Relaxed structures: Cu2TeSe

In Cu2TeSe, every Cu atom was replaced by Mg or Ni. Each began in the structure of Cu2TeSe, and the atoms and the lattice relaxed within its symmetry.

Ni2TeSe (P-6m2), relaxed in PBE (GPAW):
{"group": "P-6m2", "cell": {"a": 3.876, "c": 5.227}, "sites": [["Ni", "2g", 0, 0, 0.2437], ["Se", "1c", "1/3", "2/3", 0], ["Te", "1f", "2/3", "1/3", 0.5]]}

Ni2TeSe (P-6m2), held on the lattice of Cu2TeSe, relaxed in PBE (GPAW):
{"group": "P-6m2", "cell": {"a": 4.053, "c": 5.368}, "sites": [["Ni", "2g", 0, 0, 0.2457], ["Se", "1c", "1/3", "2/3", 0], ["Te", "1f", "2/3", "1/3", 0.5]]}
